Computed properties of La3AgO6 (P2/m)

The starting structure is a calculated one, made by putting other elements into a structure from the Materials Project or the Crystallography Open Database and relaxing it with the learned potential PET-OMat.

The geometry is from HSE06 (our DFT code, 420 eV cutoff) under symmetry constraints. Single-point runs followed with r2SCAN+D3(BJ)-ATM (our DFT code). Values from r2SCAN (our DFT code) and the machine-learned potential MACE-MPA-0 follow a separate relaxation.

Computing times, on virtual CPUs of a shared AMD EPYC server
Method | k-points | One run
HSE06 (our DFT code) | 7×5×4 | 1.7 min on 2 CPUs
r2SCAN (our DFT code) | 7×5×4 | 50 s on 1 CPU
r2SCAN+D3(BJ)-ATM (our DFT code) | 7×5×4 | 84 s on 1 CPU
OFR2 (VASP) | 7×5×4 | not given
HSEsol (our DFT code) | 4×3×3 | 60 s on 1 CPU
MACE-MPA-0 | n/a | under 1 s on 1 CPU
One run is the wall time to compute the 10-atom cell from scratch, at fixed geometry with those k-points, plus any analysis of its bands, orbitals and charges, which differs between methods. Semilocal runs correct the energies, forces and stresses of HSEsol (our DFT code) for a coarse k-mesh, and a single run's time leaves them out.

The crystal is monoclinic, P2/m (No. 10), with a = 3.956 Å, b = 5.736 Å, c = 6.992 Å, β = 103.6°. Its sites are O 4o (0.132, 0.247, 0.832), 2l (1/2, 0.255, 1/2); Ag 1a (0, 0, 0); La 1c (0, 0, 1/2), 2n (0.388, 1/2, 0.228). Ag has 4 O at 1.99 Å.

At 0 K, PBEsol in our DFT code finds no imaginary vibration at the zone centre, though MACE-MPA-0 finds it unstable against strain.

Property | HSE06 | r2SCAN | MACE-MPA-0 | r2SCAN+D3(BJ)-ATM
Band gap (eV) | 2.55 | 1.42 | n/a | 1.49
Formation energy (eV/atom) | −2.666 | −2.864 | −2.799 | n/a
Volume per atom (Å³) | 15.42 | 15.49 | 15.89 | n/a
Harmonic-mean hole mass (m_e) | n/a | 2.36 | n/a | 2.25
Highest TO phonon at Γ (cm⁻¹) | n/a | n/a | 568 | n/a

In HSE06 the gap is indirect.